Relaxed structures: SrCaSi

In SrCaSi, every Si atom was replaced by Ge or Sn. Each began in the structure of SrCaSi, and the atoms and the lattice relaxed within its symmetry.

SrCaSi (F-43m), relaxed in LDA (GPAW):
{"group": "F-43m", "cell": {"a": 7.247}, "sites": [["Ca", "4b", 0, 0, 0.5], ["Si", "4c", 0.25, 0.25, 0.25], ["Sr", "4a", 0, 0, 0]]}

SrCaSi (F-43m), relaxed in OFR2 (VASP):
{"group": "F-43m", "cell": {"a": 7.345}, "sites": [["Ca", "4b", 0, 0, 0.5], ["Si", "4c", 0.25, 0.25, 0.25], ["Sr", "4a", 0, 0, 0]]}

SrCaSi (F-43m), relaxed in PBEsol0 (VASP):
{"group": "F-43m", "cell": {"a": 7.342}, "sites": [["Ca", "4b", 0, 0, 0.5], ["Si", "4c", 0.25, 0.25, 0.25], ["Sr", "4a", 0, 0, 0]]}

SrCaGe (F-43m), relaxed in LDA (GPAW):
{"group": "F-43m", "cell": {"a": 7.264}, "sites": [["Ca", "4b", 0, 0, 0.5], ["Ge", "4c", 0.25, 0.25, 0.25], ["Sr", "4a", 0, 0, 0]]}

SrCaGe (F-43m), relaxed in OFR2 (VASP):
{"group": "F-43m", "cell": {"a": 7.362}, "sites": [["Ca", "4b", 0, 0, 0.5], ["Ge", "4c", 0.25, 0.25, 0.25], ["Sr", "4a", 0, 0, 0]]}

SrCaGe (F-43m), relaxed in PBEsol0 (VASP):
{"group": "F-43m", "cell": {"a": 7.367}, "sites": [["Ca", "4b", 0, 0, 0.5], ["Ge", "4c", 0.25, 0.25, 0.25], ["Sr", "4a", 0, 0, 0]]}

SrCaGe (F-43m), relaxed in HSE06 (VASP):
{"group": "F-43m", "cell": {"a": 7.445}, "sites": [["Ca", "4b", 0, 0, 0.5], ["Ge", "4c", 0.25, 0.25, 0.25], ["Sr", "4a", 0, 0, 0]]}

SrCaSn (F-43m), relaxed in LDA (GPAW):
{"group": "F-43m", "cell": {"a": 7.6}, "sites": [["Ca", "4b", 0, 0, 0.5], ["Sn", "4c", 0.25, 0.25, 0.25], ["Sr", "4a", 0, 0, 0]]}

SrCaSn (F-43m), relaxed in OFR2 (VASP):
{"group": "F-43m", "cell": {"a": 7.705}, "sites": [["Ca", "4b", 0, 0, 0.5], ["Sn", "4c", 0.25, 0.25, 0.25], ["Sr", "4a", 0, 0, 0]]}

SrCaSn (F-43m), relaxed in PBEsol0 (VASP):
{"group": "F-43m", "cell": {"a": 7.715}, "sites": [["Ca", "4b", 0, 0, 0.5], ["Sn", "4c", 0.25, 0.25, 0.25], ["Sr", "4a", 0, 0, 0]]}

SrCaSn (F-43m), relaxed in HSE06 (VASP):
{"group": "F-43m", "cell": {"a": 7.8}, "sites": [["Ca", "4b", 0, 0, 0.5], ["Sn", "4c", 0.25, 0.25, 0.25], ["Sr", "4a", 0, 0, 0]]}

SrCaGe (F-43m), held on the lattice of SrCaSi, relaxed in r2SCAN (VASP):
{"group": "F-43m", "cell": {"a": 7.408}, "sites": [["Ca", "4b", 0, 0, 0.5], ["Ge", "4c", 0.25, 0.25, 0.25], ["Sr", "4a", 0, 0, 0]]}

SrCaGe (F-43m), held on the lattice of SrCaSi, relaxed in PBEsol (Quantum ESPRESSO):
{"group": "F-43m", "cell": {"a": 7.322}, "sites": [["Ca", "4b", 0, 0, 0.5], ["Ge", "4c", 0.25, 0.25, 0.25], ["Sr", "4a", 0, 0, 0]]}

SrCaGe (F-43m), held on the lattice of SrCaSi, relaxed in LDA (GPAW):
{"group": "F-43m", "cell": {"a": 7.247}, "sites": [["Ca", "4b", 0, 0, 0.5], ["Ge", "4c", 0.25, 0.25, 0.25], ["Sr", "4a", 0, 0, 0]]}

SrCaGe (F-43m), held on the lattice of SrCaSi, relaxed in OFR2 (VASP):
{"group": "F-43m", "cell": {"a": 7.346}, "sites": [["Ca", "4b", 0, 0, 0.5], ["Ge", "4c", 0.25, 0.25, 0.25], ["Sr", "4a", 0, 0, 0]]}

SrCaGe (F-43m), held on the lattice of SrCaSi, relaxed in PBEsol0 (VASP):
{"group": "F-43m", "cell": {"a": 7.342}, "sites": [["Ca", "4b", 0, 0, 0.5], ["Ge", "4c", 0.25, 0.25, 0.25], ["Sr", "4a", 0, 0, 0]]}

SrCaGe (F-43m), held on the lattice of SrCaSi, relaxed in HSE06 (VASP):
{"group": "F-43m", "cell": {"a": 7.407}, "sites": [["Ca", "4b", 0, 0, 0.5], ["Ge", "4c", 0.25, 0.25, 0.25], ["Sr", "4a", 0, 0, 0]]}
